Relaxed structures: YBiAl2O6

In YBiAl2O6, one Y atom in 4 was replaced by Mg, Ti or Sr. All runs used one cell of 40 atoms, in which the atoms and the lattice relaxed.

Mg substituting for Y in YBiAl2O6 (R32), 1 in 4, relaxed in PBE (VASP):
{"group": "R32", "cell": {"a": 10.682, "c": 12.921}, "sites": [["Al", "6c", 0, 0, 0.2479], ["Al", "18f", 0.0057, 0.5033, 0.2493], ["Bi", "3a", 0, 0, 0], ["Bi", "9d", 0, 0.4978, 0], ["Mg", "3b", 0, 0, 0.5], ["O", "9d", 0, 0.218, 0], ["O", "9d", 0, 0.7142, 0], ["O", "9e", 0, 0.2879, 0.5], ["O", "9e", 0, 0.8027, 0.5], ["O", "18f", 0.0452, 0.8767, 0.1639], ["O", "18f", 0.0527, 0.1715, 0.675], ["Y", "9e", 0, 0.498, 0.5]]}

Ti substituting for Y in YBiAl2O6 (R32), 1 in 4, spin-polarized, relaxed in PBE (VASP):
{"group": "R32", "cell": {"a": 10.681, "c": 12.956}, "sites": [["Al", "6c", 0, 0, 0.2487], ["Al", "18f", 0.004, 0.5012, 0.2511], ["Bi", "3a", 0, 0, 0], ["Bi", "9d", 0, 0.497, 0], ["O", "9d", 0, 0.2203, 0], ["O", "9d", 0, 0.7155, 0], ["O", "9e", 0, 0.2873, 0.5], ["O", "9e", 0, 0.8085, 0.5], ["O", "18f", 0.0463, 0.8763, 0.1645], ["O", "18f", 0.0538, 0.1692, 0.6726], ["Ti", "3b", 0, 0, 0.5], ["Y", "9e", 0, 0.4978, 0.5]]}

Sr substituting for Y in YBiAl2O6 (R32), 1 in 4, spin-polarized, relaxed in PBE (VASP):
{"group": "R32", "cell": {"a": 10.748, "c": 12.957}, "sites": [["Al", "6c", 0, 0, 0.2478], ["Al", "18f", 0.0009, 0.5012, 0.7509], ["Bi", "3a", 0, 0, 0], ["Bi", "9d", 0, 0.5005, 0], ["O", "9d", 0, 0.2164, 0], ["O", "9d", 0, 0.7197, 0], ["O", "9e", 0, 0.2874, 0.5], ["O", "9e", 0, 0.7735, 0.5], ["O", "18f", 0.0452, 0.881, 0.1647], ["O", "18f", 0.0542, 0.172, 0.672], ["Sr", "3b", 0, 0, 0.5], ["Y", "9e", 0, 0.5028, 0.5]]}
